Relaxed structures: Ga3AlAs3Sb

A uniaxial stress strained Ga3AlAs3Sb along [001]. Positive strain is tensile. Indices refer to the conventional cell of the ordered crystal (Cm). The atoms and the rest of the lattice relaxed, so that the only stress is the imposed one.

Ga3AlAs3Sb (Cm), relaxed in r2SCAN (VASP):
{"group": "Cm", "cell": {"a": 13.58, "b": 4.094, "c": 7.091, "beta": 100.02}, "sites": [["Al", "2a", 0.2388, 0, 0.7459], ["As", "2a", 0.1857, 0.5, 0.5562], ["As", "2a", 0.1897, 0, 0.0676], ["As", "2a", 0.4381, 0.5, 0.3133], ["Ga", "2a", 0.0019, 0.5, 0.4872], ["Ga", "2a", 0.006, 0, 0.0172], ["Ga", "2a", 0.2529, 0.5, 0.2498], ["Sb", "2a", 0.4368, 0, 0.8128]]}

Ga3AlAs3Sb (Cm), relaxed in PBEsol (VASP):
{"group": "Cm", "cell": {"a": 13.555, "b": 4.089, "c": 7.083, "beta": 100.02}, "sites": [["Al", "2a", 0.2613, 0.5, 0.2541], ["As", "2a", 0.062, 0, 0.6864], ["As", "2a", 0.3103, 0.5, 0.9318], ["As", "2a", 0.3143, 0, 0.4447], ["Ga", "2a", 0.247, 0, 0.7505], ["Ga", "2a", 0.494, 0.5, 0.9825], ["Ga", "2a", 0.4982, 0, 0.5129], ["Sb", "2a", 0.0629, 0.5, 0.1871]]}

Ga3AlAs3Sb (Cm), -1.6% uniaxial strain along [001], relaxed in r2SCAN (VASP):
{"group": "Cm", "cell": {"a": 13.621, "b": 4.115, "c": 6.978, "beta": 100.2}, "sites": [["Al", "2a", 0.2389, 0, 0.745], ["As", "2a", 0.1855, 0.5, 0.5566], ["As", "2a", 0.1895, 0, 0.0683], ["As", "2a", 0.438, 0.5, 0.3142], ["Ga", "2a", 0.0021, 0.5, 0.4867], ["Ga", "2a", 0.0064, 0, 0.0165], ["Ga", "2a", 0.2532, 0.5, 0.2491], ["Sb", "2a", 0.4364, 0, 0.8136]]}

Ga3AlAs3Sb (Cm), -1.6% uniaxial strain along [001], relaxed in PBEsol (VASP):
{"group": "Cm", "cell": {"a": 13.599, "b": 4.111, "c": 6.97, "beta": 100.21}, "sites": [["Al", "2a", 0.2389, 0, 0.745], ["As", "2a", 0.1854, 0.5, 0.5558], ["As", "2a", 0.1895, 0, 0.069], ["As", "2a", 0.4379, 0.5, 0.3144], ["Ga", "2a", 0.0021, 0.5, 0.4864], ["Ga", "2a", 0.0064, 0, 0.0168], ["Ga", "2a", 0.2533, 0.5, 0.2489], ["Sb", "2a", 0.4366, 0, 0.8137]]}

Ga3AlAs3Sb (Cm), -0.8% uniaxial strain along [001], relaxed in r2SCAN (VASP):
{"group": "Cm", "cell": {"a": 13.601, "b": 4.104, "c": 7.034, "beta": 100.1}, "sites": [["Al", "2a", 0.2389, 0, 0.7456], ["As", "2a", 0.1856, 0.5, 0.5565], ["As", "2a", 0.1896, 0, 0.0681], ["As", "2a", 0.438, 0.5, 0.3136], ["Ga", "2a", 0.002, 0.5, 0.4866], ["Ga", "2a", 0.0062, 0, 0.0169], ["Ga", "2a", 0.253, 0.5, 0.2497], ["Sb", "2a", 0.4367, 0, 0.813]]}

Ga3AlAs3Sb (Cm), -0.8% uniaxial strain along [001], relaxed in PBEsol (VASP):
{"group": "Cm", "cell": {"a": 13.577, "b": 4.1, "c": 7.027, "beta": 100.11}, "sites": [["Al", "2a", 0.2388, 0, 0.7454], ["As", "2a", 0.1856, 0.5, 0.5555], ["As", "2a", 0.1896, 0, 0.0686], ["As", "2a", 0.4379, 0.5, 0.314], ["Ga", "2a", 0.002, 0.5, 0.4868], ["Ga", "2a", 0.0062, 0, 0.0172], ["Ga", "2a", 0.2531, 0.5, 0.2492], ["Sb", "2a", 0.4368, 0, 0.8133]]}

Ga3AlAs3Sb (Cm), +0.8% uniaxial strain along [001], relaxed in r2SCAN (VASP):
{"group": "Cm", "cell": {"a": 13.56, "b": 4.085, "c": 7.148, "beta": 99.94}, "sites": [["Al", "2a", 0.2613, 0.5, 0.2538], ["As", "2a", 0.0617, 0, 0.687], ["As", "2a", 0.3103, 0.5, 0.9328], ["As", "2a", 0.3141, 0, 0.444], ["Ga", "2a", 0.2473, 0, 0.7501], ["Ga", "2a", 0.4942, 0.5, 0.9825], ["Ga", "2a", 0.4982, 0, 0.5124], ["Sb", "2a", 0.063, 0.5, 0.1874]]}

Ga3AlAs3Sb (Cm), +0.8% uniaxial strain along [001], relaxed in PBEsol (VASP):
{"group": "Cm", "cell": {"a": 13.533, "b": 4.079, "c": 7.14, "beta": 99.94}, "sites": [["Al", "2a", 0.2613, 0.5, 0.2538], ["As", "2a", 0.0619, 0, 0.6868], ["As", "2a", 0.3102, 0.5, 0.9322], ["As", "2a", 0.3141, 0, 0.4449], ["Ga", "2a", 0.2472, 0, 0.7503], ["Ga", "2a", 0.4942, 0.5, 0.9821], ["Ga", "2a", 0.4983, 0, 0.5125], ["Sb", "2a", 0.0627, 0.5, 0.1874]]}

Ga3AlAs3Sb (Cm), +1.6% uniaxial strain along [001], relaxed in r2SCAN (VASP):
{"group": "Cm", "cell": {"a": 13.539, "b": 4.076, "c": 7.204, "beta": 99.88}, "sites": [["Al", "2a", 0.2613, 0.5, 0.2537], ["As", "2a", 0.0617, 0, 0.6872], ["As", "2a", 0.3102, 0.5, 0.9332], ["As", "2a", 0.3139, 0, 0.4443], ["Ga", "2a", 0.2475, 0, 0.7501], ["Ga", "2a", 0.4944, 0.5, 0.982], ["Ga", "2a", 0.4983, 0, 0.512], ["Sb", "2a", 0.0627, 0.5, 0.1876]]}

Ga3AlAs3Sb (Cm), +1.6% uniaxial strain along [001], relaxed in PBEsol (VASP):
{"group": "Cm", "cell": {"a": 13.51, "b": 4.07, "c": 7.197, "beta": 99.86}, "sites": [["Al", "2a", 0.2614, 0.5, 0.2535], ["As", "2a", 0.0618, 0, 0.687], ["As", "2a", 0.3101, 0.5, 0.9327], ["As", "2a", 0.3139, 0, 0.4451], ["Ga", "2a", 0.2474, 0, 0.7501], ["Ga", "2a", 0.4945, 0.5, 0.9818], ["Ga", "2a", 0.4984, 0, 0.5121], ["Sb", "2a", 0.0625, 0.5, 0.1877]]}

Ga3AlAs3Sb (Cm), +1.6% uniaxial strain along [001], other dimensions held, relaxed in r2SCAN (VASP):
{"group": "Cm", "cell": {"a": 13.587, "b": 4.094, "c": 7.204, "beta": 100.18}, "sites": [["Al", "2a", 0.2613, 0.5, 0.2536], ["As", "2a", 0.0616, 0, 0.6873], ["As", "2a", 0.3103, 0.5, 0.9331], ["As", "2a", 0.3139, 0, 0.4441], ["Ga", "2a", 0.2474, 0, 0.7501], ["Ga", "2a", 0.4944, 0.5, 0.9821], ["Ga", "2a", 0.4983, 0, 0.512], ["Sb", "2a", 0.0627, 0.5, 0.1877]]}

Ga3AlAs3Sb (Cm), +1.6% uniaxial strain along [001], other dimensions held, relaxed in PBEsol (VASP):
{"group": "Cm", "cell": {"a": 13.562, "b": 4.089, "c": 7.197, "beta": 100.17}, "sites": [["Al", "2a", 0.2613, 0.5, 0.2534], ["As", "2a", 0.0617, 0, 0.6872], ["As", "2a", 0.3102, 0.5, 0.9325], ["As", "2a", 0.3139, 0, 0.4449], ["Ga", "2a", 0.2474, 0, 0.75], ["Ga", "2a", 0.4945, 0.5, 0.982], ["Ga", "2a", 0.4983, 0, 0.5122], ["Sb", "2a", 0.0625, 0.5, 0.1878]]}
